Computed properties of Mg2CdZn3O6 (C2)

Mg2CdZn3O6 was built from CdZnO2 (P-4m2; itself made from ZnO by substitution) by replacing 66.7% of the Cd by Mg in an ordered pattern.

Method
We optimised the atoms and lattice with plane-wave PBE in our DFT code, keeping the symmetry. We then ran the hybrid B3LYP (VASP) on the result. For comparison we relaxed it with the machine-learned potential MACE-MPA-0.

Computing times, on virtual CPUs of a shared Intel Xeon (Granite Rapids) server
Method | k-points | One run
PBE (our DFT code) | 6×6×4 | 2.6 min on 1 CPU
B3LYP (VASP) | 3×3×2 | not given
MACE-MPA-0 | n/a | under 1 s on 1 CPU
One run is the wall time to compute the 12-atom cell from scratch, at fixed geometry with those k-points, plus any analysis of its bands, orbitals and charges, which differs between methods.

Structure
The crystal is monoclinic (C2). Its primitive cell in POSCAR format:
Mg2CdZn3O6
1.0
3.3372 -3.3372 0
-3.3349 0.0023 -4.6445
3.3365 3.3365 -4.6469
O Zn Mg Cd
6 3 2 1
Direct
0.5861 0.6653 0.0797
0.9049 0.3607 0.409
0.2681 0.9932 0.7694
0.9208 0.3347 0.9203
0.2749 0.0068 0.2306
0.5443 0.6393 0.591
0.9973 0 0
0.3362 0.6681 0.3265
0.6681 0.3319 0.6735
0.6709 0.3403 0.1609
0.3306 0.6597 0.8391
0.9979 0 0.5

Stability
At 0 K, PBE finds no imaginary vibration at the zone centre. Its PBE energy of mixing from CdZnO2 and MgZnO2 in the P-4m2 structure is +3 meV/atom.

Properties
Property | Method and value
Band gap (eV) | PBE gives 1.14, B3LYP gives 3.10
Formation energy (eV/atom) | PBE gives −1.731, MACE-MPA-0 gives −1.884
Volume per atom (Å³) | PBE gives 12.93, MACE-MPA-0 gives 12.98
Bulk modulus (GPa) | PBE gives 116, MACE-MPA-0 gives 111
Harmonic-mean electron mass (m_e) | PBE gives 0.210
Harmonic-mean hole mass (m_e) | PBE gives 0.66

In PBE the gap is direct in this ordered cell; the valence edge is mainly O p.